Relaxed structures: SnZnSe2

One point defect at a time was put into SnZnSe2: Zn vacancy; Sn-on-Zn antisite. The perfect cell has 32 atoms. Its lattice was held, and the atoms relaxed.

SnZnSe2 (Pmmn), relaxed in r2SCAN:
{"group": "Pmmn", "origin": 2, "cell": {"a": 4.207, "b": 4.207, "c": 12.324}, "sites": [["Se", "2a", 0.25, 0.25, 0.8983], ["Se", "2b", 0.25, 0.75, 0.6139], ["Sn", "2a", 0.25, 0.25, 0.1177], ["Zn", "2a", 0.25, 0.25, 0.5003]]}

SnZnSe2 (Pmmn), relaxed in PBEsol:
{"group": "Pmmn", "origin": 2, "cell": {"a": 4.143, "b": 4.167, "c": 11.779}, "sites": [["Se", "2a", 0.25, 0.25, 0.8901], ["Se", "2b", 0.25, 0.75, 0.6215], ["Sn", "2a", 0.25, 0.25, 0.1209], ["Zn", "2a", 0.25, 0.25, 0.5011]]}

A neutral Zn vacancy in SnZnSe2 (Pmmn), 32-atom cell, relaxed in r2SCAN:
{"group": "Cmm2", "cell": {"a": 8.414, "b": 16.827, "c": 12.324}, "sites": [["Se", "2a", 0, 0, 0.0922], ["Se", "2b", 0, 0.5, 0.0891], ["Se", "4c", 0.25, 0.25, 0.3946], ["Se", "4d", 0.2427, 0, 0.3825], ["Se", "4e", 0, 0.1373, 0.6223], ["Se", "4e", 0, 0.2498, 0.0926], ["Se", "4e", 0, 0.3851, 0.6077], ["Se", "8f", 0.249, 0.125, 0.9067], ["Sn", "2a", 0, 0, 0.8694], ["Sn", "2b", 0, 0.5, 0.8655], ["Sn", "4e", 0, 0.2453, 0.8681], ["Sn", "8f", 0.2499, 0.3752, 0.13], ["Zn", "2b", 0, 0.5, 0.4703], ["Zn", "4e", 0, 0.2581, 0.5086], ["Zn", "8f", 0.2288, 0.1155, 0.5038]]}

A neutral Zn vacancy in SnZnSe2 (Pmmn), 32-atom cell, relaxed in PBEsol:
{"group": "Cmm2", "cell": {"a": 8.335, "b": 16.571, "c": 11.779}, "sites": [["Se", "2a", 0, 0, 0.1027], ["Se", "2b", 0, 0.5, 0.0958], ["Se", "4c", 0.25, 0.25, 0.387], ["Se", "4d", 0.2414, 0, 0.376], ["Se", "4e", 0, 0.1364, 0.629], ["Se", "4e", 0, 0.2498, 0.1051], ["Se", "4e", 0, 0.3848, 0.6139], ["Se", "8f", 0.2495, 0.1253, 0.8966], ["Sn", "2a", 0, 0, 0.8686], ["Sn", "2b", 0, 0.5, 0.86], ["Sn", "4e", 0, 0.2476, 0.8685], ["Sn", "8f", 0.2489, 0.3756, 0.1322], ["Zn", "2b", 0, 0.5, 0.4683], ["Zn", "4e", 0, 0.2573, 0.5066], ["Zn", "8f", 0.2302, 0.116, 0.5046]]}

A neutral Sn-on-Zn antisite in SnZnSe2 (Pmmn), 32-atom cell, relaxed in r2SCAN:
{"group": "Cmm2", "cell": {"a": 8.414, "b": 16.827, "c": 12.324}, "sites": [["Se", "2a", 0, 0, 0.0945], ["Se", "2b", 0, 0.5, 0.0994], ["Se", "4c", 0.25, 0.25, 0.3696], ["Se", "4d", 0.2265, 0, 0.4086], ["Se", "4e", 0, 0.1657, 0.6171], ["Se", "4e", 0, 0.2506, 0.1015], ["Se", "4e", 0, 0.3797, 0.606], ["Se", "8f", 0.2469, 0.1245, 0.8944], ["Sn", "2a", 0, 0, 0.5924], ["Sn", "2a", 0, 0, 0.8768], ["Sn", "2b", 0, 0.5, 0.8798], ["Sn", "4e", 0, 0.2505, 0.8814], ["Sn", "8f", 0.2491, 0.1249, 0.1149], ["Zn", "2b", 0, 0.5, 0.4936], ["Zn", "4e", 0, 0.2666, 0.4763], ["Zn", "8f", 0.2373, 0.1329, 0.5013]]}

A neutral Sn-on-Zn antisite in SnZnSe2 (Pmmn), 32-atom cell, relaxed in PBEsol:
{"group": "Cmm2", "cell": {"a": 8.335, "b": 16.571, "c": 11.779}, "sites": [["Se", "2a", 0, 0, 0.1029], ["Se", "2b", 0, 0.5, 0.1091], ["Se", "4c", 0.25, 0.25, 0.3628], ["Se", "4d", 0.2285, 0, 0.3977], ["Se", "4e", 0, 0.1666, 0.6241], ["Se", "4e", 0, 0.2505, 0.1105], ["Se", "4e", 0, 0.381, 0.6128], ["Se", "8f", 0.2464, 0.1246, 0.887], ["Sn", "2a", 0, 0, 0.5917], ["Sn", "2a", 0, 0, 0.8747], ["Sn", "2b", 0, 0.5, 0.8777], ["Sn", "4e", 0, 0.2515, 0.879], ["Sn", "8f", 0.2494, 0.125, 0.1191], ["Zn", "2b", 0, 0.5, 0.4887], ["Zn", "4e", 0, 0.2673, 0.4754], ["Zn", "8f", 0.2377, 0.132, 0.5015]]}
